Relaxed structures: BaAuSn

Films of BaAuSn with (11-20) faces were cut to different thicknesses. Each has the bulk's composition, and bare surfaces. The in-plane lattice was held at the bulk's, and all atoms relaxed.

BaAuSn (P63/mmc), relaxed in r2SCAN:
{"group": "P6_3/mmc", "cell": {"a": 4.704, "c": 10.081}, "sites": [["Au", "2c", "1/3", "2/3", 0.25], ["Ba", "2a", 0, 0, 0], ["Sn", "2d", "1/3", "2/3", 0.75]]}

BaAuSn (P63/mmc), relaxed in PBEsol:
{"group": "P6_3/mmc", "cell": {"a": 4.682, "c": 9.743}, "sites": [["Au", "2c", "1/3", "2/3", 0.25], ["Ba", "2a", 0, 0, 0], ["Sn", "2d", "1/3", "2/3", 0.75]]}

BaAuSn (P63/mmc), relaxed in r2SCAN+SOC:
{"group": "P6_3/mmc", "cell": {"a": 4.695, "c": 10.04}, "sites": [["Au", "2c", "1/3", "2/3", 0.25], ["Ba", "2a", 0, 0, 0], ["Sn", "2d", "1/3", "2/3", 0.75]]}

The (11-20) surface of BaAuSn (P63/mmc), 4.7 Å film, relaxed in r2SCAN:
12
Lattice="10.0809 0 0 0 8.1481 0 0 0 15.3408" pbc="T T F"
Sn 2.52 0.701 6.002
Sn 7.561 7.447 6.002
Ba 0 4.074 6.589
Ba 5.04 4.074 6.589
Au 7.561 1.666 7.265
Au 2.52 6.482 7.265
Au 2.52 2.408 8.076
Au 7.561 5.74 8.076
Ba 0 0 8.752
Ba 5.04 0 8.752
Sn 7.561 3.373 9.338
Sn 2.52 4.775 9.338

The (11-20) surface of BaAuSn (P63/mmc), 4.7 Å film, relaxed in PBEsol:
12
Lattice="9.7428 0 0 0 8.109 0 0 0 15.3408" pbc="T T F"
Sn 2.436 0.18 5.911
Sn 7.307 7.929 5.911
Ba 0 4.054 6.62
Ba 4.871 4.054 6.62
Au 7.307 1.942 7.557
Au 2.436 6.167 7.557
Au 2.436 2.112 7.784
Au 7.307 5.997 7.784
Ba 0 0 8.721
Ba 4.871 0 8.721
Sn 7.307 3.875 9.43
Sn 2.436 4.234 9.43

The (11-20) surface of BaAuSn (P63/mmc), 4.7 Å film, relaxed in r2SCAN+SOC:
12
Lattice="10.0412 0 0 0 8.1316 0 0 0 15.3408" pbc="T T F"
Sn 2.51 0.665 6.004
Sn 7.531 7.466 6.004
Ba 0 4.066 6.584
Ba 5.021 4.066 6.584
Au 7.531 1.679 7.29
Au 2.51 6.452 7.29
Au 2.51 2.386 8.051
Au 7.531 5.745 8.051
Ba 0 0 8.757
Ba 5.021 0 8.757
Sn 7.531 3.401 9.337
Sn 2.51 4.731 9.337

The (11-20) surface of BaAuSn (P63/mmc), 7.0 Å film, relaxed in r2SCAN:
18
Lattice="10.0809 0 0 0 8.1481 0 0 0 17.6816" pbc="T T F"
Sn 2.52 1.422 6.351
Sn 7.561 6.726 6.351
Ba 0 4.074 6.531
Ba 5.04 4.074 6.531
Au 7.561 1.196 6.863
Au 2.52 6.952 6.863
Ba 0 0 8.841
Ba 5.04 0 8.841
Au 2.52 2.454 8.841
Sn 7.561 3.019 8.841
Sn 2.52 5.129 8.841
Au 7.561 5.694 8.841
Au 7.561 1.196 10.819
Au 2.52 6.952 10.819
Ba 0 4.074 11.151
Ba 5.04 4.074 11.151
Sn 2.52 1.422 11.331
Sn 7.561 6.726 11.331

The (11-20) surface of BaAuSn (P63/mmc), 7.0 Å film, relaxed in PBEsol:
18
Lattice="9.7428 0 0 0 8.109 0 0 0 17.6816" pbc="T T F"
Sn 2.436 1.41 6.338
Sn 7.307 6.699 6.338
Ba 0 4.054 6.539
Ba 4.871 4.054 6.539
Au 7.307 1.197 6.861
Au 2.436 6.912 6.861
Ba 0 0 8.841
Ba 4.871 0 8.841
Au 2.436 2.436 8.841
Sn 7.307 3.004 8.841
Sn 2.436 5.105 8.841
Au 7.307 5.673 8.841
Au 7.307 1.197 10.82
Au 2.436 6.912 10.82
Ba 0 4.054 11.143
Ba 4.871 4.054 11.143
Sn 2.436 1.41 11.343
Sn 7.307 6.699 11.343

The (11-20) surface of BaAuSn (P63/mmc), 7.0 Å film, relaxed in r2SCAN+SOC:
18
Lattice="10.0412 0 0 0 8.1316 0 0 0 17.6816" pbc="T T F"
Sn 2.51 1.407 6.35
Sn 7.531 6.725 6.35
Ba 0 4.066 6.522
Ba 5.021 4.066 6.522
Au 7.531 1.203 6.868
Au 2.51 6.929 6.868
Ba 0 0 8.841
Ba 5.021 0 8.841
Au 2.51 2.446 8.841
Sn 7.531 3.017 8.841
Sn 2.51 5.115 8.841
Au 7.531 5.686 8.841
Au 7.531 1.203 10.814
Au 2.51 6.929 10.814
Ba 0 4.066 11.159
Ba 5.021 4.066 11.159
Sn 2.51 1.407 11.332
Sn 7.531 6.725 11.332

The (11-20) surface of BaAuSn (P63/mmc), 9.4 Å film, relaxed in r2SCAN:
24
Lattice="10.0809 0 0 0 8.1481 0 0 0 20.0225" pbc="T T F"
Sn 2.52 1.456 6.237
Sn 7.561 6.692 6.237
Ba 0 4.074 6.616
Ba 5.04 4.074 6.616
Au 7.561 1.147 6.863
Au 2.52 7.001 6.863
Ba 0 0 8.736
Ba 5.04 0 8.736
Au 2.52 2.555 8.717
Au 7.561 5.593 8.717
Sn 7.561 2.865 8.946
Sn 2.52 5.283 8.946
Sn 2.52 1.209 11.077
Sn 7.561 6.939 11.077
Au 7.561 1.519 11.306
Ba 0 4.074 11.286
Ba 5.04 4.074 11.286
Au 2.52 6.629 11.306
Au 2.52 2.927 13.16
Au 7.561 5.221 13.16
Ba 0 0 13.407
Ba 5.04 0 13.407
Sn 7.561 2.618 13.786
Sn 2.52 5.53 13.786

The (11-20) surface of BaAuSn (P63/mmc), 9.4 Å film, relaxed in PBEsol:
24
Lattice="9.7428 0 0 0 8.109 0 0 0 20.0225" pbc="T T F"
Sn 2.436 1.429 6.236
Sn 7.307 6.68 6.236
Ba 0 4.054 6.651
Ba 4.871 4.054 6.651
Au 7.307 1.164 6.859
Au 2.436 6.945 6.859
Ba 0 0 8.748
Ba 4.871 0 8.748
Au 2.436 2.542 8.715
Au 7.307 5.567 8.715
Sn 7.307 2.849 8.956
Sn 2.436 5.26 8.956
Sn 2.436 1.205 11.067
Sn 7.307 6.904 11.067
Au 7.307 1.512 11.308
Ba 0 4.054 11.274
Ba 4.871 4.054 11.274
Au 2.436 6.597 11.308
Au 2.436 2.89 13.163
Au 7.307 5.219 13.163
Ba 0 0 13.372
Ba 4.871 0 13.372
Sn 7.307 2.626 13.786
Sn 2.436 5.483 13.786

The (11-20) surface of BaAuSn (P63/mmc), 9.4 Å film, relaxed in r2SCAN+SOC:
24
Lattice="10.0412 0 0 0 8.1316 0 0 0 20.0225" pbc="T T F"
Sn 2.51 1.434 6.245
Sn 7.531 6.697 6.245
Ba 0 4.066 6.611
Ba 5.021 4.066 6.611
Au 7.531 1.16 6.871
Au 2.51 6.971 6.871
Ba 0 0 8.743
Ba 5.021 0 8.743
Au 2.51 2.545 8.718
Au 7.531 5.586 8.718
Sn 7.531 2.864 8.945
Sn 2.51 5.267 8.945
Sn 2.51 1.201 11.077
Sn 7.531 6.93 11.077
Au 7.531 1.521 11.304
Ba 0 4.066 11.28
Ba 5.021 4.066 11.28
Au 2.51 6.611 11.304
Au 2.51 2.906 13.151
Au 7.531 5.226 13.151
Ba 0 0 13.412
Ba 5.021 0 13.412
Sn 7.531 2.632 13.778
Sn 2.51 5.5 13.778
